Relaxed structures: SiO2

The crystal structure of SiO2 was changed from P41212 to P3221, P6222, P3121 or anatase. The composition was held, and the atoms and the lattice relaxed within each structure's symmetry.

SiO2 (P41212), relaxed in PBEsol+D3 (SIESTA):
{"group": "P4_12_12", "cell": {"a": 4.762, "c": 6.465}, "sites": [["O", "8b", 0.1619, 0.2254, 0.7916], ["Si", "4a", 0.1725, 0.8275, 0.25]]}

SiO2 (P3221), relaxed in r2SCAN+D4 (VASP):
{"group": "P3_221", "cell": {"a": 4.891, "c": 5.396}, "sites": [["O", "6c", 0.1382, 0.7262, 0.5523], ["Si", "3a", 0, 0.4659, "1/3"]]}

SiO2 (P6222), unstable to distortion according to a learned potential, relaxed in LDA (GPAW):
{"group": "P6_222", "cell": {"a": 5.069, "c": 5.558}, "sites": [["O", "6j", 0.2071, 0.4143, 0.5], ["Si", "3c", 0, 0.5, "2/3"]]}

SiO2 (P6222), unstable to distortion according to a learned potential, relaxed in r2SCAN+D4 (VASP):
{"group": "P6_222", "cell": {"a": 5.056, "c": 5.543}, "sites": [["O", "6j", 0.2083, 0.4166, 0.5], ["Si", "3c", 0, 0.5, "2/3"]]}

SiO2 (P6222), unstable to distortion according to a learned potential, relaxed in PBEsol+D3 (SIESTA):
{"group": "P6_222", "cell": {"a": 5.072, "c": 5.55}, "sites": [["O", "6j", 0.2034, 0.4067, 0.5], ["Si", "3c", 0, 0.5, "2/3"]]}

SiO2 (P3121), relaxed in r2SCAN (VASP):
{"group": "P3_121", "cell": {"a": 4.923, "c": 5.421}, "sites": [["O", "6c", 0.1444, 0.7309, 0.4514], ["Si", "3a", 0, 0.4688, "2/3"]]}

SiO2 (P3121), relaxed in r2SCAN+D4 (VASP):
{"group": "P3_121", "cell": {"a": 4.891, "c": 5.396}, "sites": [["O", "6c", 0.1382, 0.7262, 0.4477], ["Si", "3a", 0, 0.4659, "2/3"]]}

SiO2 (I41/amd), relaxed in r2SCAN+D4 (VASP):
{"group": "I4_1/amd", "origin": 2, "cell": {"a": 3.482, "c": 8.404}, "sites": [["O", "8e", 0, 0.25, 0.0842], ["Si", "4a", 0, 0.25, 0.875]]}

SiO2 (I41/amd), relaxed in PBEsol+D3 (SIESTA):
{"group": "I4_1/amd", "origin": 2, "cell": {"a": 3.501, "c": 8.422}, "sites": [["O", "8e", 0, 0.25, 0.0845], ["Si", "4a", 0, 0.25, 0.875]]}
